Tetragonal AuAg2In2 from first principles

AuAg2In2 was modelled from AuCu2In2 (Fmm2; itself made from In by substitution) by replacing Cu by Ag.

Method
Our DFT code relaxed the cell in r2SCAN, with our DFT code's soft PAW datasets, plane waves to 500 eV, Gaussian smearing of 0.1 eV. A copy was also relaxed with PBEsol (our DFT code) and the machine-learned potential PET-OMat-S.

Computing times, on virtual CPUs of a shared AMD EPYC server
Method | k-points | One run
r2SCAN (our DFT code) | 11×11×11 | 94 s on 1 CPU
r2SCAN (VASP) | 11×11×11 | not given
PBEsol (our DFT code) | 11×11×11 | 56 s on 1 CPU
rMS-RPBEl (VASP) | 11×11×11 | not given
r2SCAN (our DFT code, second run) | 11×11×11 | 2.7 min on 1 CPU
HSE06 (our DFT code) | 9×9×9 | 67 s on 8 CPUs
PET-OMat-S | n/a | 1.3 s on 1 CPU
One run is the wall time to compute the 5-atom cell from scratch, at fixed geometry with those k-points, plus any analysis of its bands, orbitals and charges, which differs between methods.

The cell's proportions changed by 38% as it relaxed. The density of states is a broadened average over interpolated bands, and can be 20% or more from the value at the Fermi level itself. A review of the runs doubts the density of states from HSE06 (our DFT code), r2SCAN (our DFT code), PBEsol (our DFT code), rMS-RPBEl (VASP) and r2SCAN (our DFT code, second run), as the k-mesh, or the interpolation on it, may be too coarse.

Structure
The crystal is tetragonal (I4mm). Its primitive cell in extended XYZ format, in Å:
5
Lattice="2.6062 2.6062 0 -2.6062 2.6062 0 2.6062 0 7.3626" pbc="T T T"
Ag 2.606 2.606 0.022
Ag 0 2.606 1.392
In 2.606 2.606 2.831
In 0 2.606 4.587
Au 2.606 2.606 5.894

Properties
Method | Formation energy (eV/atom) | Volume per atom (Å³) | Density of states at E_F (states/eV per atom)
r2SCAN | −0.057 | 20.00 | 0.25
PBEsol | −0.052 | 19.34 | 0.26
PET-OMat-S | −0.056 | 20.75 | n/a

It has no band gap in r2SCAN. It has none in HSE06 either. With 14×14×14 k-points in place of 11×11×11, r2SCAN gives a density of states at E_F of 0.30 states/eV per atom.

Stability
At 0 K, PET-OMat-S finds almost no stiffness against one strain.